Relaxed structures: WTi3C4

In WTi3C4, a fraction x of the W atoms was replaced by Ta. Every composition used one cell of 16 atoms with 2 of these sites, and the atoms and the lattice relaxed.

WTi3C4 (C2/m), relaxed in PBEsol (Quantum ESPRESSO):
{"group": "C2/m", "cell": {"a": 5.263, "b": 3.04, "c": 10.117, "beta": 99.96}, "sites": [["C", "4i", 0.1249, 0.5, 0.8742], ["C", "4i", 0.1251, 0, 0.3752], ["Ti", "2d", 0, 0.5, 0.5], ["Ti", "4i", 0.2489, 0, 0.748], ["W", "2a", 0, 0, 0]]}

TaTi3C4 (C2/m), relaxed in PBEsol (Quantum ESPRESSO):
{"group": "C2/m", "cell": {"a": 5.317, "b": 3.072, "c": 10.132, "beta": 100.08}, "sites": [["C", "4i", 0.1238, 0.5, 0.8714], ["C", "4i", 0.1254, 0, 0.3763], ["Ta", "2a", 0, 0, 0], ["Ti", "2d", 0, 0.5, 0.5], ["Ti", "4i", 0.2482, 0, 0.7448]]}
